Relaxed structures: MgCd3Te4

In MgCd3Te4, every Mg atom was replaced by Zn, Ge or Hg. Each began in the structure of MgCd3Te4, and the atoms and the lattice relaxed within its symmetry.

MgCd3Te4 (Pm-3m), relaxed in LDA (VASP):
{"group": "Pm-3m", "cell": {"a": 5.932}, "sites": [["Cd", "3c", 0, 0.5, 0.5], ["Mg", "1a", 0, 0, 0], ["Te", "1b", 0.5, 0.5, 0.5], ["Te", "3d", 0, 0, 0.5]]}

MgCd3Te4 (Pm-3m), relaxed in rMS-RPBEl (VASP):
{"group": "Pm-3m", "cell": {"a": 6.069}, "sites": [["Cd", "3c", 0, 0.5, 0.5], ["Mg", "1a", 0, 0, 0], ["Te", "1b", 0.5, 0.5, 0.5], ["Te", "3d", 0, 0, 0.5]]}

MgCd3Te4 (Pm-3m), relaxed in rSCAN (VASP):
{"group": "Pm-3m", "cell": {"a": 6.064}, "sites": [["Cd", "3c", 0, 0.5, 0.5], ["Mg", "1a", 0, 0, 0], ["Te", "1b", 0.5, 0.5, 0.5], ["Te", "3d", 0, 0, 0.5]]}

MgCd3Te4 (Pm-3m), relaxed in HSE06 (our DFT code):
{"group": "Pm-3m", "cell": {"a": 6.046}, "sites": [["Cd", "3c", 0, 0.5, 0.5], ["Mg", "1a", 0, 0, 0], ["Te", "1b", 0.5, 0.5, 0.5], ["Te", "3d", 0, 0, 0.5]]}

ZnCd3Te4 (Pm-3m), unstable to distortion according to a learned potential, relaxed in PBEsol (our DFT code):
{"group": "Pm-3m", "cell": {"a": 5.927}, "sites": [["Cd", "3c", 0, 0.5, 0.5], ["Te", "1b", 0.5, 0.5, 0.5], ["Te", "3d", 0, 0, 0.5], ["Zn", "1a", 0, 0, 0]]}

ZnCd3Te4 (Pm-3m), unstable to distortion according to a learned potential, relaxed in LDA (VASP):
{"group": "Pm-3m", "cell": {"a": 5.876}, "sites": [["Cd", "3c", 0, 0.5, 0.5], ["Te", "1b", 0.5, 0.5, 0.5], ["Te", "3d", 0, 0, 0.5], ["Zn", "1a", 0, 0, 0]]}

ZnCd3Te4 (Pm-3m), unstable to distortion according to a learned potential, relaxed in rMS-RPBEl (VASP):
{"group": "Pm-3m", "cell": {"a": 6.011}, "sites": [["Cd", "3c", 0, 0.5, 0.5], ["Te", "1b", 0.5, 0.5, 0.5], ["Te", "3d", 0, 0, 0.5], ["Zn", "1a", 0, 0, 0]]}

ZnCd3Te4 (Pm-3m), unstable to distortion according to a learned potential, relaxed in HSE06 (our DFT code):
{"group": "Pm-3m", "cell": {"a": 6.005}, "sites": [["Cd", "3c", 0, 0.5, 0.5], ["Te", "1b", 0.5, 0.5, 0.5], ["Te", "3d", 0, 0, 0.5], ["Zn", "1a", 0, 0, 0]]}

Cd3GeTe4 (Pm-3m), unstable to distortion according to a learned potential, relaxed in PBEsol (our DFT code):
{"group": "Pm-3m", "cell": {"a": 5.972}, "sites": [["Cd", "3c", 0, 0.5, 0.5], ["Ge", "1a", 0, 0, 0], ["Te", "1b", 0.5, 0.5, 0.5], ["Te", "3d", 0, 0, 0.5]]}

Cd3GeTe4 (Pm-3m), unstable to distortion according to a learned potential, relaxed in LDA (VASP):
{"group": "Pm-3m", "cell": {"a": 5.926}, "sites": [["Cd", "3c", 0, 0.5, 0.5], ["Ge", "1a", 0, 0, 0], ["Te", "1b", 0.5, 0.5, 0.5], ["Te", "3d", 0, 0, 0.5]]}

Cd3GeTe4 (Pm-3m), unstable to distortion according to a learned potential, relaxed in rMS-RPBEl (VASP):
{"group": "Pm-3m", "cell": {"a": 6.049}, "sites": [["Cd", "3c", 0, 0.5, 0.5], ["Ge", "1a", 0, 0, 0], ["Te", "1b", 0.5, 0.5, 0.5], ["Te", "3d", 0, 0, 0.5]]}

Cd3GeTe4 (Pm-3m), unstable to distortion according to a learned potential, relaxed in rSCAN (VASP):
{"group": "Pm-3m", "cell": {"a": 6.064}, "sites": [["Cd", "3c", 0, 0.5, 0.5], ["Ge", "1a", 0, 0, 0], ["Te", "1b", 0.5, 0.5, 0.5], ["Te", "3d", 0, 0, 0.5]]}

Cd3GeTe4 (Pm-3m), unstable to distortion according to a learned potential, relaxed in HSE06 (our DFT code):
{"group": "Pm-3m", "cell": {"a": 6.044}, "sites": [["Cd", "3c", 0, 0.5, 0.5], ["Ge", "1a", 0, 0, 0], ["Te", "1b", 0.5, 0.5, 0.5], ["Te", "3d", 0, 0, 0.5]]}

Cd3HgTe4 (Pm-3m), unstable to distortion according to a learned potential, relaxed in r2SCAN (our DFT code):
{"group": "Pm-3m", "cell": {"a": 6.086}, "sites": [["Cd", "3c", 0, 0.5, 0.5], ["Hg", "1a", 0, 0, 0], ["Te", "1b", 0.5, 0.5, 0.5], ["Te", "3d", 0, 0, 0.5]]}

Cd3HgTe4 (Pm-3m), unstable to distortion according to a learned potential, relaxed in PBEsol (our DFT code):
{"group": "Pm-3m", "cell": {"a": 6.0}, "sites": [["Cd", "3c", 0, 0.5, 0.5], ["Hg", "1a", 0, 0, 0], ["Te", "1b", 0.5, 0.5, 0.5], ["Te", "3d", 0, 0, 0.5]]}

Cd3HgTe4 (Pm-3m), unstable to distortion according to a learned potential, relaxed in rMS-RPBEl (VASP):
{"group": "Pm-3m", "cell": {"a": 6.079}, "sites": [["Cd", "3c", 0, 0.5, 0.5], ["Hg", "1a", 0, 0, 0], ["Te", "1b", 0.5, 0.5, 0.5], ["Te", "3d", 0, 0, 0.5]]}

Cd3HgTe4 (Pm-3m), unstable to distortion according to a learned potential, relaxed in HSE06 (our DFT code):
{"group": "Pm-3m", "cell": {"a": 6.076}, "sites": [["Cd", "3c", 0, 0.5, 0.5], ["Hg", "1a", 0, 0, 0], ["Te", "1b", 0.5, 0.5, 0.5], ["Te", "3d", 0, 0, 0.5]]}
